Relaxed structures: CoFe

The amount of Ni in CoFe was varied, by putting it in place of one Co atom (site 2 of 3) in cells of 24 and 12 atoms. In each cell the atoms and the lattice relaxed.

CoFe (P3m1), spin-polarized, relaxed in PBEsol (VASP):
{"group": "P3m1", "cell": {"a": 2.456, "c": 12.151}, "sites": [["Co", "1b", "1/3", "2/3", 0.1672], ["Co", "1b", "1/3", "2/3", 0.6685], ["Co", "1c", "2/3", "1/3", 0.8314], ["Fe", "1a", 0, 0, 0.0003], ["Fe", "1a", 0, 0, 0.5014], ["Fe", "1c", "2/3", "1/3", 0.3312]]}

Ni substituting for Co (site 2 of 3) in CoFe (P3m1), 8.33% Ni, spin-polarized, relaxed in PBEsol (VASP):
{"group": "P3m1", "cell": {"a": 4.915, "c": 12.157}, "sites": [["Co", "1a", 0, 0, 0.1672], ["Co", "1c", "2/3", "1/3", 0.8317], ["Co", "3d", 0.0001, 0.5, 0.1669], ["Co", "3d", 0.001, 0.5005, 0.6682], ["Co", "3d", 0.1668, 0.3336, 0.8321], ["Fe", "1b", "1/3", "2/3", 0.0007], ["Fe", "1b", "1/3", "2/3", 0.501], ["Fe", "1c", "2/3", "1/3", 0.3307], ["Fe", "3d", 0.1666, 0.3331, 0.3312], ["Fe", "3d", 0.3326, 0.1663, 0.5018], ["Fe", "3d", 0.3336, 0.1668, 0.0002], ["Ni", "1a", 0, 0, 0.6678]]}

Ni substituting for Co (site 2 of 3) in CoFe (P3m1), 16.7% Ni, spin-polarized, relaxed in PBEsol (VASP):
12
Lattice="2.4577 0 0 -1.2289 2.1284 0 0 0 24.3307" pbc="T T T"
Co 0 1.419 2.012
Fe 1.229 0.709 4.011
Fe 0 0 6.11
Ni 0 1.419 8.133
Co 1.229 0.709 10.151
Fe 0 0 12.181
Co 0 1.419 14.207
Fe 1.229 0.709 16.199
Fe 0 0 18.263
Co 0 1.419 20.289
Co 1.229 0.709 22.271
Fe 0 0 24.322
